Relaxed structures: BPO4

In BPO4, every B atom was replaced by Al or Ga. Each began in the structure of BPO4, and the atoms and the lattice relaxed within its symmetry.

BPO4 (I-4), relaxed in PW91 (SIESTA):
{"group": "I-4", "cell": {"a": 4.356, "c": 6.702}, "sites": [["B", "2d", 0, 0.5, 0.75], ["O", "8g", 0.149, 0.7397, 0.8729], ["P", "2a", 0, 0, 0]]}

AlPO4 (I-4), relaxed in PW91 (SIESTA):
{"group": "I-4", "cell": {"a": 4.896, "c": 7.447}, "sites": [["Al", "2d", 0, 0.5, 0.75], ["O", "8g", 0.1302, 0.7713, 0.882], ["P", "2a", 0, 0, 0]]}

GaPO4 (I-4), relaxed in PW91 (SIESTA):
{"group": "I-4", "cell": {"a": 4.888, "c": 7.467}, "sites": [["Ga", "2d", 0, 0.5, 0.75], ["O", "8g", 0.1542, 0.7813, 0.8841], ["P", "2a", 0, 0, 0]]}
